InGa3Sb4 (P-43m)

InGa3Sb4 was modelled from InSb (F-43m) by replacing 75% of the In by Ga in an ordered pattern.

How was it computed?
Structure relaxed by PBE in the program VASP. Relaxed separately: the machine-learned potential PET-OMat-S+D3(BJ) and LDA (GPAW).

Computing times, on virtual CPUs of a shared server
Method | k-points | One run
PBE (VASP) | 4×4×4 | not given
LDA (GPAW) | 4×4×4 | 2.1 min on 2 CPUs
PET-OMat-S+D3(BJ) | n/a | under 1 s on 1 CPU
One run is the wall time to compute the 8-atom cell from scratch, at fixed geometry with those k-points, plus any analysis of its bands, orbitals and charges, which differs between methods.

Where are the atoms?
The crystal is cubic (P-43m). Its primitive cell in POSCAR format:
InGa3Sb4
1.0
0 0 6.3245
0 -6.3245 0
6.3245 0 0
Ga In Sb
3 1 4
Direct
0 0 0
0 0.5 0.5
0.5 0 0.5
0.5 0.5 0
0.758 0.242 0.742
0.758 0.758 0.258
0.242 0.242 0.258
0.242 0.758 0.742

In has 4 Sb at 2.83 Å; Ga has 4 Sb at 2.71 Å.

What is known of its stability?
At 0 K, PET-OMat-S+D3(BJ) finds no imaginary vibration in a supercell of 64 atoms. Its PBE energy of mixing from InSb and GaSb in the F-43m structure is +13 meV/atom.

What does the calculation predict?
Formation energy (eV/atom): PBE gives −0.138, PET-OMat-S+D3(BJ) gives −0.061, LDA gives −0.115
Volume per atom (Å³): PBE gives 31.62, PET-OMat-S+D3(BJ) gives 30.29, LDA gives 28.99
Bulk modulus (GPa): PBE gives 42, PET-OMat-S+D3(BJ) gives 47

It has no band gap in PBE.